Relaxed structures: YCo2Si2

Films of YCo2Si2 with (100) faces were cut to different thicknesses. Each has the bulk's composition, and bare surfaces. The in-plane lattice was held at the bulk's, and all atoms relaxed.

The (100) surface of YCo2Si2 (I4/mmm), 5.7 Å film, relaxed in r2SCAN:
15
Lattice="9.7284 0 0 0 3.8518 0 0 0 16.8314" pbc="T T F"
Si 1.304 1.926 6.428
Si 8.425 1.926 6.428
Y 4.864 1.926 6.497
Co 2.399 0 6.623
Co 7.329 0 6.623
Y 0 0 8.416
Si 3.633 0 8.416
Si 6.096 0 8.416
Co 2.473 1.926 8.416
Co 7.256 1.926 8.416
Co 2.399 0 10.209
Co 7.329 0 10.209
Y 4.864 1.926 10.335
Si 1.304 1.926 10.403
Si 8.425 1.926 10.403

The (100) surface of YCo2Si2 (I4/mmm), 5.7 Å film, relaxed in PBEsol:
15
Lattice="9.6785 0 0 0 3.8314 0 0 0 16.8314" pbc="T T F"
Si 1.283 1.916 6.434
Si 8.395 1.916 6.434
Y 4.839 1.916 6.509
Co 2.389 0 6.625
Co 7.289 0 6.625
Y 0 0 8.416
Si 3.621 0 8.416
Si 6.057 0 8.416
Co 2.455 1.916 8.416
Co 7.224 1.916 8.416
Co 2.389 0 10.207
Co 7.289 0 10.207
Y 4.839 1.916 10.323
Si 1.283 1.916 10.397
Si 8.395 1.916 10.397

The (100) surface of YCo2Si2 (I4/mmm), 7.7 Å film, relaxed in r2SCAN:
20
Lattice="9.7284 0 0 0 3.8518 0 0 0 18.7471" pbc="T T F"
Si 1.403 1.926 6.358
Si 8.326 1.926 6.358
Y 4.864 1.926 6.541
Co 2.467 0 6.635
Co 7.261 0 6.635
Y 0 0 8.219
Co 2.474 1.926 8.406
Co 7.255 1.926 8.406
Si 3.627 0 8.495
Si 6.101 0 8.495
Co 2.39 0 10.341
Co 7.338 0 10.341
Si 1.237 1.926 10.252
Si 8.491 1.926 10.252
Y 4.864 1.926 10.529
Co 2.397 1.926 12.112
Co 7.331 1.926 12.112
Y 0 0 12.206
Si 3.461 0 12.389
Si 6.267 0 12.389

The (100) surface of YCo2Si2 (I4/mmm), 7.7 Å film, relaxed in PBEsol:
20
Lattice="9.6785 0 0 0 3.8314 0 0 0 18.7471" pbc="T T F"
Si 1.344 1.916 6.381
Si 8.334 1.916 6.381
Co 2.438 0 6.645
Co 7.24 0 6.645
Y 4.839 1.916 6.57
Y 0 0 8.251
Co 2.455 1.916 8.403
Co 7.224 1.916 8.403
Si 3.614 0 8.497
Si 6.065 0 8.497
Co 2.384 0 10.344
Co 7.294 0 10.344
Si 1.226 1.916 10.25
Si 8.453 1.916 10.25
Y 4.839 1.916 10.496
Co 2.401 1.916 12.102
Co 7.277 1.916 12.102
Y 0 0 12.178
Si 3.495 0 12.366
Si 6.184 0 12.366

The (100) surface of YCo2Si2 (I4/mmm), 9.6 Å film, relaxed in r2SCAN:
25
Lattice="9.7284 0 0 0 3.8518 0 0 0 20.6628" pbc="T T F"
Si 1.393 1.926 6.342
Si 8.336 1.926 6.342
Y 4.864 1.926 6.494
Co 2.44 0 6.618
Co 7.289 0 6.618
Y 0 0 8.255
Co 2.442 1.926 8.417
Co 7.286 1.926 8.417
Si 3.61 0 8.45
Si 6.118 0 8.45
Co 2.399 0 10.331
Co 7.329 0 10.331
Si 1.244 1.926 10.331
Y 4.864 1.926 10.331
Si 8.485 1.926 10.331
Si 3.61 0 12.212
Si 6.118 0 12.212
Co 2.442 1.926 12.245
Co 7.286 1.926 12.245
Y 0 0 12.408
Co 2.44 0 14.045
Co 7.289 0 14.045
Y 4.864 1.926 14.169
Si 1.393 1.926 14.321
Si 8.336 1.926 14.321

The (100) surface of YCo2Si2 (I4/mmm), 9.6 Å film, relaxed in PBEsol:
25
Lattice="9.6785 0 0 0 3.8314 0 0 0 20.6628" pbc="T T F"
Si 1.345 1.916 6.372
Si 8.333 1.916 6.372
Y 4.839 1.916 6.521
Co 2.422 0 6.635
Co 7.256 0 6.635
Y 0 0 8.286
Co 2.426 1.916 8.422
Co 7.252 1.916 8.422
Si 3.601 0 8.464
Si 6.078 0 8.464
Co 2.384 0 10.331
Co 7.294 0 10.331
Si 1.229 1.916 10.331
Y 4.839 1.916 10.331
Si 8.45 1.916 10.331
Si 3.601 0 12.199
Si 6.078 0 12.199
Co 2.426 1.916 12.241
Co 7.252 1.916 12.241
Y 0 0 12.377
Co 2.422 0 14.028
Co 7.256 0 14.028
Y 4.839 1.916 14.141
Si 1.345 1.916 14.291
Si 8.333 1.916 14.291

The (100) surface of YCo2Si2 (I4/mmm), 11.5 Å film, relaxed in r2SCAN:
30
Lattice="9.7284 0 0 0 3.8518 0 0 0 22.5785" pbc="T T F"
Si 1.418 1.926 6.337
Si 8.31 1.926 6.337
Y 4.864 1.926 6.472
Co 2.452 0 6.616
Co 7.276 0 6.616
Y 0 0 8.219
Si 3.626 0 8.449
Si 6.102 0 8.449
Co 2.464 1.926 8.412
Co 7.264 1.926 8.412
Co 2.428 0 10.341
Co 7.3 0 10.341
Si 1.263 1.926 10.296
Si 8.465 1.926 10.296
Y 4.864 1.926 10.363
Y 0 0 12.215
Co 2.436 1.926 12.238
Co 7.293 1.926 12.238
Si 3.601 0 12.283
Si 6.127 0 12.283
Si 1.238 1.926 14.129
Si 8.49 1.926 14.129
Co 2.4 0 14.167
Co 7.329 0 14.167
Y 4.864 1.926 14.359
Co 2.412 1.926 15.962
Co 7.316 1.926 15.962
Y 0 0 16.106
Si 3.446 0 16.242
Si 6.283 0 16.242

The (100) surface of YCo2Si2 (I4/mmm), 11.5 Å film, relaxed in PBEsol:
30
Lattice="9.6785 0 0 0 3.8314 0 0 0 22.5785" pbc="T T F"
Si 1.351 1.916 6.378
Si 8.328 1.916 6.378
Y 4.839 1.916 6.515
Co 2.426 0 6.638
Co 7.253 0 6.638
Y 0 0 8.268
Co 2.443 1.916 8.421
Co 7.235 1.916 8.421
Si 3.613 0 8.465
Si 6.065 0 8.465
Co 2.413 0 10.346
Co 7.266 0 10.346
Si 1.245 1.916 10.305
Si 8.433 1.916 10.305
Y 4.839 1.916 10.365
Y 0 0 12.213
Co 2.427 1.916 12.233
Co 7.252 1.916 12.233
Si 3.594 0 12.273
Si 6.085 0 12.273
Si 1.226 1.916 14.113
Si 8.453 1.916 14.113
Co 2.396 0 14.158
Co 7.283 0 14.158
Y 4.839 1.916 14.311
Co 2.413 1.916 15.941
Co 7.265 1.916 15.941
Y 0 0 16.064
Si 3.489 0 16.201
Si 6.19 0 16.201
